Crystal record: Ag2Hg3Cl4Br (R3m)

Ag2Hg3Cl4Br was built from Ag2Cu3Cl4Br (R3m; itself made from CuCl by substitution) by replacing Cu by Hg.

We optimised the atoms and lattice with plane-wave PBE in VASP, keeping the symmetry.

Computing times, on virtual CPUs of a shared server
Method | k-points | One run
PBE (VASP) | 8×8×8 | 3.5 min on 8 CPUs
One run is the wall time to compute the 10-atom cell from scratch, at fixed geometry with those k-points, plus any analysis of its bands, orbitals and charges, which differs between methods.

An atom moved by 1.9 Å as the cell relaxed, so its bonds may not be those that it was built with. The cell's proportions changed by 23% as it relaxed. A machine-learned potential finds that this structure, once disturbed, distorts and gains at least 127 meV per atom. The density of states is a broadened average over interpolated bands, and can be 20% or more from the value at the Fermi level itself. The formation energy's elemental references include the Br2 molecule.

{"space_group": "R3m (No. 160, hexagonal axes)", "abc_angstrom": [4.229, 4.229, 67.969], "angles": [90, 90, 120], "sites": [["Cl", "3a", 0, 0, 0.9656], ["Cl", "3a", 0, 0, 0.534], ["Cl", "3a", 0, 0, 0.762], ["Cl", "3a", 0, 0, 0.3525], ["Hg", "3a", 0, 0, 0.0002], ["Hg", "3a", 0, 0, 0.5913], ["Hg", "3a", 0, 0, 0.4054], ["Br", "3a", 0, 0, 0.1494], ["Ag", "3a", 0, 0, 0.1908], ["Ag", "3a", 0, 0, 0.7989]]}

Property | PBE
Formation energy (eV/atom) | −0.308
Volume per atom (Å³) | 35.09
Density of states at E_F (states/eV per atom) | 0.63

It has no band gap in PBE, and the states at the Fermi level are mainly Hg s and Cl p. Local-orbital PBEsol in the program SIESTA has no result, as it relaxes the crystal to another structure. The machine-learned potential MACE-MPA-0 has no result, as it relaxes the crystal to another structure.